Relaxed structures: SiC

In SiC, every C atom was replaced by Ge or Sn. Each began in the structure of SiC, and the atoms and the lattice relaxed within its symmetry.

SiSn (P63mc), relaxed in MS1 (VASP):
{"group": "P6_3mc", "cell": {"a": 4.258, "c": 13.946}, "sites": [["Si", "2a", 0, 0, 0.0004], ["Si", "2b", "1/3", "2/3", 0.2497], ["Sn", "2a", 0, 0, 0.1873], ["Sn", "2b", "1/3", "2/3", 0.438]]}
